Computed properties of PbCoCu2O4 (P4/mmm)

This crystal was modelled from SrCu3O4 (P4/mmm) by replacing 33.3% of the Cu by Co in an ordered pattern, then replacing Sr by Pb.

Method
Our DFT code relaxed the cell in PBEsol, with our DFT code's soft PAW datasets, plane waves to 420 eV, Gaussian smearing of 0.1 eV. A copy was also relaxed with the hybrid HSE06 (our DFT code).

Computing times, on virtual CPUs of a shared AMD EPYC server
Method | k-points | One run
PBEsol (our DFT code) | 7×7×11 | 46 s on 1 CPU
r2SCAN (our DFT code) | 7×7×11 | 50 s on 1 CPU
mTASK (VASP) | 7×7×11 | not given
HSE06 (our DFT code) | 6×6×9 | 54 s on 8 CPUs
One run is the wall time to compute the 8-atom cell from scratch, at fixed geometry with those k-points, plus any analysis of its bands, orbitals and charges, which differs between methods.

A machine-learned potential finds that this structure, once disturbed, distorts and gains at least 7 meV per atom. HSE06 tends to make a metal's bands too wide and its moments too large, so a GGA is often nearer to measurement. Bulk PbCoCu2O4 was computed with parallel spins. At its relaxed geometry under PBEsol, the lower of two antiparallel starts ends about 25 meV per magnetic atom higher, and no other order was tried.

Structure
The crystal is tetragonal (P4/mmm). Its primitive cell in JSON:
{"lattice_angstrom": [[5.4815, 0.0, 0.0], [0.0, 5.4815, 0.0], [0.0, 0.0, 3.5101]], "species": ["O", "O", "O", "O", "Co", "Cu", "Cu", "Pb"], "fractional": [[0.2627, 0.2627, 0.5], [0.7373, 0.7373, 0.5], [0.7373, 0.2627, 0.5], [0.2627, 0.7373, 0.5], [0.5, 0.5, 0.5], [0.0, 0.5, 0.5], [0.5, 0.0, 0.5], [0.0, 0.0, 0.0]]}

Properties
Property | PBEsol | HSE06
Formation energy (eV/atom) | −0.694 | −0.720
Spin moment per atom (μB) | 0.22 | 0.27
Volume per atom (Å³) | 13.18 | 13.71
Bulk modulus (GPa) | 92 | n/a

It has no band gap in PBEsol. It has none in HSE06 either. Local-orbital PBEsol in the program CP2K has no result, as it didn't converge within the allowed steps. PBEsol+DMFT in the program w2dynamics has no result, as it moved more charge than its fixed density allows.

Stability
At 0 K, PBEsol finds no imaginary vibration at the zone centre, though r2SCAN in our DFT code finds it unstable against strain.